Crystal record: CdCr2Si2O8 (P-3c1)

The starting structure is that of CaAl2Si2O8 (P-3c1), with Al replaced by Cr, and Ca replaced by Cd.

Method
VASP relaxed the atoms and the lattice in PBE+U, with PBE PAW potentials (O, Si, Cr_pv, Cd), a 520 eV cutoff, Gaussian smearing of 0.05 eV, U = 3.7 eV on Cr d and 5×5×2 k-points along the computed cell's own vectors. r2SCAN was run once at that geometry, with no U, from the same starting spins. Its potential for Cr has the 3p shell in the core. The spins are collinear and spin–orbit coupling is left out, so no moment has an orbital part. An atom's moment is the part within a sphere round it, so the atoms' moments needn't add up to the cell's. In a test, such moments on V to Ni lay typically 0.2 to 0.4 μB from measured ordered moments. In a test, a search of spin orders like the one below ended with antiparallel spins for three in four known antiferromagnets, and with parallel ones for seven in eight ferromagnets.

Computing times, on virtual CPUs of a shared Intel Xeon server
Method | k-points | Work | Runs | Total CPU time
PBE+U (VASP) | 5×5×2 | 1 cell of 26 atoms, relaxed | 5 | 1.7 h
r2SCAN (VASP) | 5×5×2 | 1 cell of 26 atoms, fixed geometry | 1 | 46 min
A total includes any relaxation, mostly from another method's geometry, and further runs for band edges, spin states, other properties or references, whose cells and meshes can differ.

A machine-learned potential finds that the relaxed structure, once disturbed, distorts and gains about 62 meV per atom or more. The PBE+U formation energy is against the pure elements, each relaxed by the same method but with no U on Cr. It includes the fitted corrections of Wang et al. (2021) that the Materials Project uses: −0.687 eV for each O and −1.999 eV for each Cr. In a test on known compounds, such values lay typically 0.05 eV per atom from measured enthalpies, and over 0.18 in one case of ten. It doesn't show whether the crystal is stable against other compounds.

Structure
The crystal is trigonal (P-3c1). Its 26-atom cell in extended XYZ format, in Å:
26
Lattice="5.1574 0 0 -2.5787 4.4664 0 0 0 15.5963" pbc="T T T"
O 3.481 2.775 6.391
O 1.014 1.627 6.391
O 3.242 0.065 6.391
O -0.902 1.692 9.205
O 1.565 2.84 9.205
O -0.663 4.402 9.205
O 4.143 1.627 14.19
O 1.677 2.775 14.19
O 1.916 0.065 14.19
O -1.565 2.84 1.407
O 0.902 1.692 1.407
O 0.663 4.402 1.407
O 0 2.978 3.554
O 2.579 1.489 4.245
O 2.579 1.489 12.043
O 0 2.978 11.352
Si 2.579 1.489 5.879
Si 0 2.978 9.718
Si 2.579 1.489 13.677
Si 0 2.978 1.919
Cr 0 2.978 5.428
Cr 2.579 1.489 10.169
Cr 0 2.978 13.226
Cr 2.579 1.489 2.37
Cd 0 0 7.798
Cd 0 0 0

Spin moments in μB, in the same order of atoms:
PBE+U: −0.01 −0.01 −0.01 0.01 0.01 0.01 −0.01 −0.01 −0.01 0.01 0.01 0.01 −0.02 0.02 0.02 −0.02 0.00 0.00 0.00 0.00 2.88 −2.88 2.88 −2.88 0.00 0.00
r2SCAN: 0.01 0.01 0.01 −0.01 −0.01 −0.01 0.01 0.01 0.01 −0.01 −0.01 −0.01 0.00 0.00 0.00 0.00 0.00 0.00 0.00 0.00 2.80 −2.80 2.80 −2.80 0.00 0.00

Results
Property | Method and value
Net spin moment of the 26-atom cell | PBE+U gives 0.00 μB, r2SCAN gives 0.00 μB
Formation energy | PBE+U gives −2.410 eV/atom
Volume | PBE+U gives 13.82 Å³ per atom

In PBE+U the state given has antiparallel spins that cancel, and a gap at the computed k-points. Its spins started with sizes of 4 μB on Cr. The crystal was first relaxed from a start with parallel spins, and two other patterns of signs were then tried at that geometry. The lower lay 1 meV per atom of Cr below the first state, so it was relaxed in its turn and is the one given. The first had parallel spins, with a net moment of 12.00 μB for this cell. So small a difference leaves the true order open. The relaxation kept the symmetry of the atoms and their starting spins. Any distortions of under 0.02 Å were then averaged out.